Relaxed structures: Y3Sc2In2N7

In Y3Sc2In2N7, one Y atom in 9 (site 1 of 3) was replaced by Ca, Ti or La. All runs used one cell of 42 atoms, in which the atoms and the lattice relaxed.

Y3Sc2In2N7 (R3m), relaxed in r2SCAN+D3(BJ)-ATM:
{"group": "R3m", "cell": {"a": 3.348, "c": 56.31}, "sites": [["In", "3a", 0, 0, 0.4296], ["In", "3a", 0, 0, 0.571], ["N", "3a", 0, 0, 0.0728], ["N", "3a", 0, 0, 0.2142], ["N", "3a", 0, 0, 0.3564], ["N", "3a", 0, 0, 0.4978], ["N", "3a", 0, 0, 0.6445], ["N", "3a", 0, 0, 0.7869], ["N", "3a", 0, 0, 0.9281], ["Sc", "3a", 0, 0, 0.0003], ["Sc", "3a", 0, 0, 0.1416], ["Y", "3a", 0, 0, 0.2856], ["Y", "3a", 0, 0, 0.7149], ["Y", "3a", 0, 0, 0.8563]]}

Ca substituting for Y (site 1 of 3) in Y3Sc2In2N7 (R3m), 1 in 9, relaxed in r2SCAN:
42
Lattice="-5.0345 -2.9061 -0.0008 -5.0349 2.9069 -0.0016 1.6739 -0.9664 -18.8118" pbc="T T T"
N -1.682 0.971 -17.555
N -3.36 -1.935 -17.532
N -5.039 0.972 -17.533
Y -6.716 0.004 -16.137
Y -3.361 0.001 -16.136
Y -0.002 0.001 -16.135
N -5.039 -0.967 -14.751
N -1.682 -0.966 -14.751
N -3.36 1.94 -14.751
In -3.36 -1.936 -13.416
In -5.038 0.971 -13.416
In -1.682 0.971 -13.415
N -6.716 0.003 -12.087
N -3.36 0.002 -12.086
N -0.003 0.002 -12.086
Y -5.038 -0.967 -10.7
Y -1.681 -0.967 -10.699
Y -3.36 1.94 -10.697
N -3.36 -1.936 -9.295
N -5.038 0.971 -9.296
N -1.682 0.971 -9.295
Sc -6.711 0.005 -7.98
Sc -3.359 -0.004 -7.98
Sc -0.008 0.005 -7.979
N -5.038 -0.967 -6.821
N -1.681 -0.967 -6.821
N -3.36 1.94 -6.799
In -3.357 -1.948 -5.409
In -5.026 0.975 -5.409
In -1.688 0.975 -5.408
N -6.684 0.018 -4.142
N -3.357 -0.034 -4.141
N -0.03 0.017 -4.14
Y -5.034 -0.969 -2.728
Y -1.677 -0.969 -2.727
Ca -3.356 1.938 -2.738
N -3.356 -1.88 -1.251
N -5.084 0.94 -1.252
N -1.628 0.94 -1.25
Sc -6.714 -0.002 -0.043
Sc -3.354 0.002 -0.042
Sc -5.031 2.904 -0.043

Ca substituting for Y (site 1 of 3) in Y3Sc2In2N7 (R3m), 1 in 9, relaxed in PBEsol:
42
Lattice="-5.0104 -2.8922 -0.0009 -5.0108 2.893 -0.0017 1.6655 -0.9615 -18.66" pbc="T T T"
N -3.344 -1.926 -17.392
N -5.014 0.967 -17.393
N -1.674 0.967 -17.417
Y -6.685 0.005 -16.011
Y -3.346 0.002 -16.01
Y -0.003 0.002 -16.009
N -5.015 -0.962 -14.641
N -1.674 -0.961 -14.64
N -3.344 1.93 -14.641
In -3.344 -1.926 -13.309
In -5.014 0.967 -13.31
In -1.674 0.967 -13.309
N -6.684 0.002 -11.98
N -3.344 0.002 -11.979
N -0.003 0.002 -11.978
Y -5.013 -0.962 -10.613
Y -1.673 -0.962 -10.612
Y -3.343 1.93 -10.609
N -3.343 -1.927 -9.218
N -5.014 0.966 -9.219
N -1.673 0.966 -9.218
Sc -6.679 0.005 -7.915
Sc -3.343 -0.004 -7.914
Sc -0.007 0.004 -7.913
N -5.013 -0.962 -6.777
N -1.673 -0.962 -6.776
N -3.343 1.93 -6.758
In -3.341 -1.938 -5.363
In -5.002 0.97 -5.364
In -1.68 0.97 -5.363
N -6.654 0.016 -4.099
N -3.341 -0.031 -4.098
N -0.027 0.016 -4.097
Y -5.01 -0.964 -2.705
Y -1.67 -0.964 -2.704
Ca -3.341 1.929 -2.716
N -3.34 -1.87 -1.239
N -5.061 0.936 -1.24
N -1.62 0.935 -1.239
Sc -6.684 -0.001 -0.044
Sc -3.34 0.004 -0.043
Sc 0.003 -0.002 -0.042

Ca substituting for Y (site 1 of 3) in Y3Sc2In2N7 (R3m), 1 in 9, relaxed in r2SCAN+D3(BJ)-ATM:
42
Lattice="-5.0222 -2.8991 -0.0007 -5.0226 2.8998 -0.0015 1.6701 -0.9643 -18.7661" pbc="T T T"
N -3.352 -1.931 -17.49
N -5.026 0.969 -17.491
N -1.678 0.969 -17.513
Y -6.7 0.004 -16.1
Y -3.353 0.001 -16.099
Y -0.002 0.001 -16.098
N -5.027 -0.964 -14.714
N -1.678 -0.964 -14.713
N -3.351 1.935 -14.714
In -3.351 -1.931 -13.384
In -5.026 0.969 -13.385
In -1.678 0.969 -13.384
N -6.7 0.002 -12.057
N -3.352 0.002 -12.056
N -0.003 0.002 -12.055
Y -5.025 -0.964 -10.674
Y -1.677 -0.965 -10.673
Y -3.351 1.935 -10.67
N -3.351 -1.931 -9.27
N -5.025 0.969 -9.271
N -1.677 0.968 -9.27
Sc -6.694 0.005 -7.96
Sc -3.351 -0.004 -7.959
Sc -0.007 0.004 -7.958
N -5.025 -0.965 -6.804
N -1.677 -0.965 -6.804
N -3.351 1.935 -6.784
In -3.349 -1.943 -5.395
In -5.014 0.973 -5.396
In -1.684 0.973 -5.395
N -6.669 0.017 -4.132
N -3.349 -0.032 -4.132
N -0.029 0.017 -4.13
Y -5.021 -0.967 -2.722
Y -1.673 -0.967 -2.721
Ca -3.348 1.933 -2.731
N -3.348 -1.877 -1.248
N -5.071 0.939 -1.249
N -1.626 0.939 -1.248
Sc -6.698 -0.003 -0.044
Sc -3.346 0.003 -0.044
Sc -5.018 2.897 -0.044

Ti substituting for Y (site 1 of 3) in Y3Sc2In2N7 (R3m), 1 in 9, relaxed in r2SCAN:
42
Lattice="-4.998 -2.8854 -0.0005 -4.9982 2.8857 -0.001 1.6633 -0.9603 -18.7414" pbc="T T T"
N -3.333 -1.923 -17.567
N -4.999 0.963 -17.567
N -1.668 0.963 -17.538
Y -6.667 0.005 -16.103
Y -3.338 0.001 -16.103
Y -0.002 0.001 -16.1
N -4.999 -0.961 -14.717
N -1.667 -0.961 -14.717
N -3.332 1.924 -14.72
In -3.333 -1.923 -13.381
In -4.999 0.962 -13.381
In -1.667 0.963 -13.382
N -6.666 0 -12.038
N -3.333 0.001 -12.037
N 0 0 -12.037
Y -4.999 -0.961 -10.662
Y -1.667 -0.961 -10.661
Y -3.334 1.925 -10.663
N -3.333 -1.92 -9.219
N -5.002 0.961 -9.22
N -1.665 0.961 -9.219
Sc -6.665 0.002 -7.94
Sc -3.334 0 -7.939
Sc -0.002 0.001 -7.939
N -5 -0.96 -6.692
N -1.668 -0.961 -6.692
N -3.334 1.925 -6.749
In -3.333 -1.963 -5.371
In -4.964 0.983 -5.371
In -1.702 0.983 -5.37
N -6.76 -0.053 -4.006
N 0.088 -0.051 -4.009
N -3.334 0.11 -4.005
Y -4.998 -0.962 -2.764
Y -1.665 -0.962 -2.764
Ti -3.331 1.923 -2.486
N -8.332 0.792 -1.404
N -4.851 1.048 -1.404
N -1.809 1.045 -1.398
Sc -6.683 -0.011 -0.05
Sc -4.984 2.878 -0.051
Sc -3.332 0.022 -0.05

Ti substituting for Y (site 1 of 3) in Y3Sc2In2N7 (R3m), 1 in 9, relaxed in PBEsol:
42
Lattice="-4.9722 -2.8705 -0.0006 -4.9723 2.8708 -0.0013 1.6538 -0.9548 -18.6002" pbc="T T T"
N -3.316 -1.913 -17.438
N -4.974 0.958 -17.439
N -1.66 0.958 -17.41
Y -6.634 0.005 -15.986
Y -3.321 0.001 -15.986
Y -0.004 0.002 -15.983
N -4.974 -0.956 -14.616
N -1.659 -0.956 -14.615
N -3.316 1.914 -14.619
In -3.316 -1.913 -13.282
In -4.974 0.958 -13.282
In -1.659 0.958 -13.283
N -6.632 0.001 -11.939
N -3.316 0.002 -11.938
N -0.001 0 -11.938
Y -4.974 -0.956 -10.582
Y -1.659 -0.956 -10.581
Y -3.317 1.915 -10.583
N -3.317 -1.91 -9.148
N -4.976 0.957 -9.149
N -1.657 0.957 -9.148
Sc -6.631 0.002 -7.882
Sc -3.317 0.001 -7.881
Sc -0.003 0.001 -7.88
N -3.317 1.915 -6.709
N -4.974 -0.955 -6.649
N -1.66 -0.956 -6.648
In -3.317 -1.951 -5.331
In -4.941 0.977 -5.331
In -1.692 0.977 -5.33
N -6.733 -0.057 -3.961
N 0.094 -0.054 -3.965
N -3.317 0.118 -3.96
Y -4.971 -0.957 -2.74
Y -1.657 -0.957 -2.739
Ti -3.313 1.913 -2.467
N -8.289 0.791 -1.392
N -4.83 1.041 -1.391
N -1.797 1.037 -1.385
Sc -6.645 -0.009 -0.052
Sc -3.315 0.018 -0.051
Sc -4.961 2.864 -0.053

Ti substituting for Y (site 1 of 3) in Y3Sc2In2N7 (R3m), 1 in 9, relaxed in r2SCAN+D3(BJ)-ATM:
42
Lattice="-4.986 -2.8784 -0.0005 -4.9862 2.8788 -0.0009 1.6594 -0.9581 -18.6948" pbc="T T T"
N -3.325 -1.918 -17.524
N -4.987 0.96 -17.524
N -1.664 0.961 -17.496
Y -6.651 0.005 -16.065
Y -3.329 0.001 -16.064
Y -0.002 0.001 -16.062
N -4.987 -0.959 -14.68
N -1.663 -0.959 -14.68
N -3.324 1.919 -14.682
In -3.325 -1.918 -13.348
In -4.987 0.96 -13.349
In -1.663 0.96 -13.349
N -6.65 0.001 -12.008
N -3.325 0.001 -12.008
N 0 0 -12.007
Y -4.987 -0.959 -10.635
Y -1.663 -0.959 -10.635
Y -3.326 1.92 -10.636
N -3.325 -1.915 -9.194
N -4.99 0.959 -9.195
N -1.661 0.959 -9.194
Sc -6.649 0.002 -7.919
Sc -3.326 0 -7.919
Sc -0.002 0.001 -7.918
N -4.988 -0.958 -6.673
N -1.664 -0.959 -6.673
N -3.326 1.92 -6.731
In -3.325 -1.957 -5.357
In -4.954 0.98 -5.357
In -1.697 0.98 -5.356
N -6.745 -0.054 -3.996
N 0.09 -0.052 -3.998
N -3.326 0.111 -3.995
Y -4.986 -0.96 -2.755
Y -1.661 -0.96 -2.755
Ti -3.323 1.919 -2.487
N -8.311 0.794 -1.4
N -4.842 1.044 -1.4
N -1.803 1.041 -1.394
Sc -6.665 -0.01 -0.053
Sc -3.324 0.02 -0.052
Sc -4.973 2.871 -0.053

La substituting for Y (site 1 of 3) in Y3Sc2In2N7 (R3m), 1 in 9, relaxed in r2SCAN:
42
Lattice="-5.0575 -2.92 0 -5.0576 2.92 0 1.6858 -0.9733 -18.8951" pbc="T T T"
Sc -5.043 -0.965 -18.865
Sc -1.686 -0.991 -18.865
Sc 1.671 -0.965 -18.865
N -3.372 -1.947 -17.601
N -5.058 0.973 -17.602
N -1.686 0.973 -17.61
Y -6.743 -0.002 -16.162
Y -3.37 0.001 -16.162
Y -0.002 0.001 -16.162
N -5.057 -0.973 -14.807
N -1.686 -0.974 -14.807
N -3.372 1.947 -14.807
In -3.372 -1.947 -13.462
In -5.057 0.974 -13.462
In -1.686 0.974 -13.46
N -6.743 0 -12.14
N -3.372 0 -12.14
N 0 0 -12.14
Y -5.058 -0.973 -10.761
Y -1.686 -0.973 -10.761
Y -3.372 1.947 -10.755
N -3.372 -1.948 -9.346
N -5.056 0.974 -9.346
N -1.687 0.974 -9.346
Sc -6.737 0.004 -8.051
Sc -3.372 -0.007 -8.051
Sc -0.006 0.004 -8.051
N -5.058 -0.973 -6.871
N -1.686 -0.973 -6.871
N -3.372 1.947 -6.816
In -3.372 -1.933 -5.497
In -5.07 0.966 -5.497
In -1.674 0.966 -5.497
N -3.372 -0.077 -4.176
N -6.677 0.038 -4.176
N -0.067 0.038 -4.176
La -3.372 1.947 -2.78
Y -5.058 -0.973 -2.713
Y -1.686 -0.973 -2.713
N -3.372 -1.879 -1.258
N -5.116 0.939 -1.258
N -1.627 0.939 -1.258

La substituting for Y (site 1 of 3) in Y3Sc2In2N7 (R3m), 1 in 9, relaxed in PBEsol:
42
Lattice="-5.0322 -2.9053 0 -5.0322 2.9053 0 1.6774 -0.9685 -18.7414" pbc="T T T"
Sc -5.02 -0.962 -18.71
Sc -1.677 -0.982 -18.71
Sc 1.665 -0.962 -18.71
N -3.355 -1.937 -17.462
N -5.032 0.968 -17.462
N -1.677 0.968 -17.471
Y -6.709 -0.002 -16.031
Y -3.353 0.001 -16.031
Y -0.002 0.001 -16.031
N -5.032 -0.968 -14.697
N -1.677 -0.969 -14.697
N -3.355 1.937 -14.697
In -3.355 -1.937 -13.351
In -5.032 0.969 -13.351
In -1.678 0.969 -13.35
N -6.71 0 -12.034
N -3.355 0 -12.034
N 0 0 -12.034
Y -5.032 -0.968 -10.671
Y -1.677 -0.968 -10.671
Y -3.355 1.937 -10.666
N -3.355 -1.939 -9.27
N -5.031 0.969 -9.27
N -1.679 0.969 -9.27
Sc -6.704 0.003 -7.984
Sc -3.355 -0.007 -7.984
Sc -0.006 0.003 -7.984
N -5.032 -0.969 -6.827
N -1.677 -0.969 -6.827
N -3.355 1.937 -6.772
In -3.355 -1.924 -5.45
In -5.043 0.962 -5.45
In -1.666 0.962 -5.45
N -3.355 -0.075 -4.134
N -6.644 0.038 -4.134
N -0.065 0.038 -4.134
La -3.355 1.937 -2.759
Y -5.032 -0.968 -2.685
Y -1.677 -0.968 -2.685
N -3.355 -1.873 -1.247
N -5.088 0.936 -1.247
N -1.622 0.936 -1.247

La substituting for Y (site 1 of 3) in Y3Sc2In2N7 (R3m), 1 in 9, relaxed in r2SCAN+D3(BJ)-ATM:
42
Lattice="-5.0453 -2.9129 0 -5.0453 2.9129 0 1.6817 -0.9709 -18.8478" pbc="T T T"
Sc -5.031 -0.963 -18.818
Sc -1.682 -0.987 -18.818
Sc 1.668 -0.963 -18.817
N -3.363 -1.942 -17.558
N -5.045 0.971 -17.558
N -1.682 0.971 -17.567
Y -6.727 -0.002 -16.122
Y -3.362 0.001 -16.122
Y -0.002 0.001 -16.121
N -5.045 -0.971 -14.769
N -1.682 -0.971 -14.769
N -3.364 1.942 -14.769
In -3.364 -1.942 -13.428
In -5.045 0.971 -13.428
In -1.682 0.971 -13.427
N -6.727 0 -12.11
N -3.364 0 -12.11
N 0 0 -12.11
Y -5.045 -0.971 -10.733
Y -1.682 -0.971 -10.733
Y -3.364 1.942 -10.728
N -3.364 -1.944 -9.321
N -5.044 0.972 -9.321
N -1.683 0.972 -9.321
Sc -6.721 0.004 -8.03
Sc -3.364 -0.007 -8.03
Sc -0.006 0.004 -8.03
N -5.045 -0.971 -6.853
N -1.682 -0.971 -6.853
N -3.363 1.942 -6.799
In -3.363 -1.929 -5.484
In -5.057 0.964 -5.484
In -1.67 0.964 -5.484
N -3.364 -0.077 -4.167
N -6.661 0.038 -4.167
N -0.066 0.038 -4.167
La -3.364 1.942 -2.773
Y -5.045 -0.971 -2.707
Y -1.682 -0.971 -2.707
N -3.364 -1.875 -1.253
N -5.104 0.937 -1.253
N -1.624 0.937 -1.253
